Orthorhombic Au5Al3 from first principles

This crystal was derived from Pt5Al3 (Cmmm) by replacing Pt by Au.

Our DFT code relaxed the cell in r2SCAN, with our DFT code's soft PAW datasets, plane waves to 500 eV, Gaussian smearing of 0.1 eV. A copy was also relaxed with the hybrid HSE06 (our DFT code), PBEsol (our DFT code) and the machine-learned potential PET-OMat-S.

Computing times, on virtual CPUs of a shared AMD EPYC server
Method | k-points | One run
r2SCAN (our DFT code) | 7×7×10 | 73 s on 1 CPU
r2SCAN (VASP) | 7×7×10 | not given
PBEsol (our DFT code) | 7×7×10 | 39 s on 1 CPU
v2-sregTM (VASP) | 7×7×10 | not given
r2SCAN+SOC (our DFT code) | 7×7×10 | 2.3 min on 6 CPUs
MN12-SX (VASP) | 6×6×8 | not given
HSE06 (our DFT code) | 6×6×8 | 58 s on 6 CPUs
PET-OMat-S | n/a | under 1 s on 1 CPU
One run is the wall time to compute the 8-atom cell from scratch, at fixed geometry with those k-points, plus any analysis of its bands, orbitals and charges, which differs between methods. MN12-SX (VASP) takes its exact exchange from every second k-point along each axis.

A machine-learned potential finds that this structure, once disturbed, distorts and gains at least 45 meV per atom. HSE06 tends to make a metal's bands too wide and its moments too large, so a GGA is often nearer to measurement. The density of states is a broadened average over interpolated bands, and can be 20% or more from the value at the Fermi level itself.

Property | r2SCAN | HSE06 | PBEsol | PET-OMat-S
Formation energy (eV/atom) | −0.240 | −0.273 | −0.296 | −0.279
Volume per atom (Å³) | 16.43 | 16.48 | 16.22 | 16.89
Bulk modulus (GPa) | n/a | 138 | n/a | 118
Density of states at E_F (states/eV per atom) | 0.21 | 0.18 | 0.23 | n/a
Highest phonon at Γ (cm⁻¹) | n/a | 283 | 294 | 276

It has no band gap in r2SCAN. It has none in MN12-SX or HSE06 either. The force field EAM has no result, as it relaxes the crystal to another structure.

At 0 K, PBEsol finds it unstable, with imaginary vibration at the zone centre (down to 39i cm⁻¹).

data_Au5Al3
_symmetry_space_group_name_H-M 'Cmmm'
_symmetry_Int_Tables_number 65
_cell_length_a 6.829
_cell_length_b 8.766
_cell_length_c 4.391
_cell_angle_alpha 90
_cell_angle_beta 90
_cell_angle_gamma 90
loop_
_atom_site_label
_atom_site_fract_x
_atom_site_fract_y
_atom_site_fract_z
Al1 0 0.5 0
Al2 0 0.2222 0.5
Au1 0 0 0
Au2 0.25 0.25 0
Au3 0.2898 0 0.5